Relaxed structures: GeN2

In GeN2, one Ge atom in 8 was replaced by Li or Au. All runs used one cell of 24 atoms, in which the atoms and the lattice relaxed.

Li substituting for Ge in GeN2 (Pa-3), 1 in 8, relaxed in r2SCAN (VASP):
{"group": "R-3", "cell": {"a": 6.659, "c": 16.289}, "sites": [["Ge", "3a", 0, 0, 0], ["Ge", "9d", 0, 0.5, 0.5], ["Ge", "9e", 0, 0.5, 0], ["Li", "3b", 0, 0, 0.5], ["N", "6c", 0, 0, 0.206], ["N", "6c", 0, 0, 0.2947], ["N", "18f", 0.0475, 0.2851, 0.5708], ["N", "18f", 0.0586, 0.2744, 0.0685]]}

Li substituting for Ge in GeN2 (Pa-3), 1 in 8, relaxed in PBEsol (VASP):
{"group": "R-3", "cell": {"a": 6.664, "c": 16.281}, "sites": [["Ge", "3b", 0, 0, 0.5], ["Ge", "9d", 0, 0.5, 0.5], ["Ge", "9e", 0, 0.5, 0], ["Li", "3a", 0, 0, 0], ["N", "6c", 0, 0, 0.2057], ["N", "6c", 0, 0, 0.2935], ["N", "18f", 0.0483, 0.6183, 0.7375], ["N", "18f", 0.0586, 0.6072, 0.2353]]}

Au substituting for Ge in GeN2 (Pa-3), 1 in 8, spin-polarized, relaxed in r2SCAN (VASP):
{"group": "R-3", "cell": {"a": 6.701, "c": 16.409}, "sites": [["Au", "3a", 0, 0, 0], ["Ge", "3b", 0, 0, 0.5], ["Ge", "9d", 0, 0.5, 0.5], ["Ge", "9e", 0, 0.5, 0], ["N", "6c", 0, 0, 0.2045], ["N", "6c", 0, 0, 0.294], ["N", "18f", 0.0459, 0.429, 0.7382], ["N", "18f", 0.0492, 0.2713, 0.5681]]}

Au substituting for Ge in GeN2 (Pa-3), 1 in 8, spin-polarized, relaxed in PBEsol (VASP) (doubtful):
{"group": "R-3", "cell": {"a": 6.701, "c": 16.416}, "sites": [["Au", "3a", 0, 0, 0], ["Ge", "3b", 0, 0, 0.5], ["Ge", "9d", 0, 0.5, 0.5], ["Ge", "9e", 0, 0.5, 0], ["N", "6c", 0, 0, 0.2051], ["N", "6c", 0, 0, 0.2935], ["N", "18f", 0.0464, 0.431, 0.7381], ["N", "18f", 0.0506, 0.2721, 0.5682]]}
